Hexagonal Ta2NbN3 from first principles

This crystal was modelled from Ta2NbN3 (P63/mmc; itself made from TaN by substitution) by rearranging the Nb and Ta atoms into a pattern of space group P-6m2.

PBEsol: plane-wave DFT (GPAW), gave the structure
PET-OMat-S: machine-learned potential, relaxed for itself

Computing times, on virtual CPUs of a shared server
Method | k-points | One run
PBEsol (GPAW) | 12×12×2 | 2.3 min on 6 CPUs
r2SCAN (VASP) | 12×12×2 | not given
PET-OMat-S | n/a | under 1 s on 1 CPU
One run is the wall time to compute the 12-atom cell from scratch, at fixed geometry with those k-points, plus any analysis of its bands, orbitals and charges, which differs between methods.

The density of states is a broadened average over interpolated bands, and can be 20% or more from the value at the Fermi level itself. The k-mesh alone can make changes of about 3% in the density of states, so its trend here is hardly resolved.

{"space_group": "P-6m2 (No. 187)", "abc_angstrom": [2.895, 2.895, 17.527], "angles": [90, 90, 120], "sites": [["N", "2i", 0.6667, 0.3333, 0.1671], ["N", "1c", 0.3333, 0.6667, 0], ["N", "1f", 0.6667, 0.3333, 0.5], ["N", "2h", 0.3333, 0.6667, 0.3329], ["Nb", "2g", 0, 0, 0.0827], ["Ta", "2g", 0, 0, 0.4164], ["Ta", "2g", 0, 0, 0.2491]]}

At 0 K, PET-OMat-S finds no imaginary vibration in a supercell of 48 atoms.

Property | PBEsol | PET-OMat-S
Formation energy (eV/atom) | −1.155 | −0.953
Volume per atom (Å³) | 10.60 | 10.99
Bulk modulus (GPa) | n/a | 317
Density of states within 0.4 eV of E_F (states/eV per atom) | 0.27 | n/a

It has no band gap in PBEsol, and the states at the Fermi level are mainly Ta d and Nb d.